Relaxed structures from a DFT study of SiGe (F-43m) with N on 6.25% of the Ge sites (1.5×10²¹ cm⁻³); ordered alloy, periodic array of neutral dopants, at the undoped r2SCAN lattice

They can include metastable forms, forms that only their symmetry keeps from distorting, and reference structures, such as a clean host or a free molecule. Many lattices were held, and may come from another functional.

A doped cell (Ge15Si16N, net moment 1 μB), relaxed in r2SCAN on the undoped crystal's lattice:
{"group": "R3m", "cell": {"a": 15.689, "c": 9.607}, "sites": [["Ge", "9b", 0.0015, 0.5008, 0.0009], ["Ge", "9b", 0.082, 0.164, 0.6677], ["Ge", "9b", 0.1688, 0.0844, 0.334], ["Ge", "18c", 0.0932, 0.4253, 0.6649], ["N", "3a", 0, 0, 0.9366], ["Si", "3a", 0, 0, 0.2637], ["Si", "9b", 0.0017, 0.5009, 0.2522], ["Si", "9b", 0.0678, 0.1356, 0.9153], ["Si", "9b", 0.1677, 0.0838, 0.5833], ["Si", "18c", 0.0835, 0.4127, 0.9152]]}

A doped cell (Ge15Si16N), relaxed in r2SCAN on the undoped crystal's lattice:
{"group": "I-43m", "cell": {"a": 11.094}, "sites": [["Ge", "6b", 0, 0, 0.5], ["Ge", "24g", 0.001, 0.2438, 0.7562], ["N", "2a", 0, 0, 0], ["Si", "8c", 0.1065, 0.1065, 0.1065], ["Si", "24g", 0.1251, 0.372, 0.372]]}
